LiCr7O12 (Im-3)

The starting structure is that of NaMn7O12 (Im-3), with Mn replaced by Cr, and Na replaced by Li.

VASP relaxed the atoms and the lattice in PBE+U, with PBE PAW potentials (Li_sv, O, Cr_pv), a 520 eV cutoff, Gaussian smearing of 0.05 eV, U = 3.7 eV on Cr d and 4×4×4 k-points along the computed cell's own vectors. r2SCAN was run once at that geometry, with no U, from the same starting spins. Its potential for Cr has the 3p shell in the core. The spins are collinear and spin–orbit coupling is left out, so no moment has an orbital part. An atom's moment is the part within a sphere round it, so the atoms' moments needn't add up to the cell's. In a test, such moments on V to Ni lay typically 0.2 to 0.4 μB from measured ordered moments. In a test, a search of spin orders like the one below ended with antiparallel spins for three in four known antiferromagnets, and with parallel ones for seven in eight ferromagnets.

Computing times, on virtual CPUs of a shared server
Method | k-points | Work | Runs | Total CPU time
PBE+U (VASP) | 4×4×4 | 1 cell of 20 atoms, relaxed | 5 | 95 min
r2SCAN (VASP) | 4×4×4 | 1 cell of 20 atoms, fixed geometry | 1 | 13 min
A total includes any relaxation, mostly from another method's geometry, and further runs for band edges, spin states, other properties or references, whose cells and meshes can differ.

A machine-learned potential finds that the relaxed structure, once disturbed, distorts and gains about 48 meV per atom or more. In a metal, r2SCAN tends to overstate moments. The PBE+U formation energy is against the pure elements, each relaxed by the same method but with no U on Cr. It includes the fitted corrections of Wang et al. (2021) that the Materials Project uses: −0.687 eV for each O and −1.999 eV for each Cr. In a test on known compounds, such values lay typically 0.05 eV per atom from measured enthalpies, and over 0.18 in one case of ten. It doesn't show whether the crystal is stable against other compounds.

Property | Method and value
Net spin moment of the 20-atom cell | PBE+U gives 19.00 μB, r2SCAN gives 18.99 μB
Formation energy | PBE+U gives −2.084 eV/atom
Volume | PBE+U gives 10.23 Å³ per atom

In PBE+U the state given has parallel spins, and no gap or one of under 0.1 eV. Its spins started with sizes of 4 μB on Cr. The crystal was first relaxed from a start with parallel spins, and two other patterns of signs were then tried at that geometry. The first state is the one given. The nearest other had antiparallel spins that don't cancel, with a net moment of 1.00 μB for this cell, and lay 65 meV per atom of Cr above it. An order that wasn't tried may lie lower. The relaxation kept the symmetry of the atoms and their starting spins. Any distortions of under 0.02 Å were then averaged out.

The crystal is cubic (Im-3). Its 20-atom cell in fractional coordinates:
a, b, c = 6.429, 6.429, 6.429 Å; α, β, γ = 109.47°, 109.47°, 109.47°
Li 0 0 0
O 0.814 0.1273 0.3133
O 0.814 0.5007 0.6867
O 0.8727 0.6867 0.186
O 0.4993 0.3133 0.186
O 0.3133 0.814 0.1273
O 0.186 0.8727 0.6867
O 0.6867 0.814 0.5007
O 0.186 0.4993 0.3133
O 0.1273 0.3133 0.814
O 0.3133 0.186 0.4993
O 0.6867 0.186 0.8727
O 0.5007 0.6867 0.814
Cr 0.5 0 0
Cr 0 0.5 0
Cr 0 0.5 0.5
Cr 0.5 0.5 0.5
Cr 0 0 0.5
Cr 0.5 0.5 0
Cr 0.5 0 0.5

Spin moments in μB, in the same order of atoms:
PBE+U: 0.00 −0.13 −0.13 −0.13 −0.13 −0.13 −0.13 −0.13 −0.13 −0.13 −0.13 −0.13 −0.13 2.75 2.75 3.04 2.75 2.75 3.04 3.04
r2SCAN: 0.00 −0.08 −0.08 −0.08 −0.08 −0.08 −0.08 −0.08 −0.08 −0.08 −0.08 −0.08 −0.08 2.64 2.64 2.99 2.64 2.64 2.99 2.99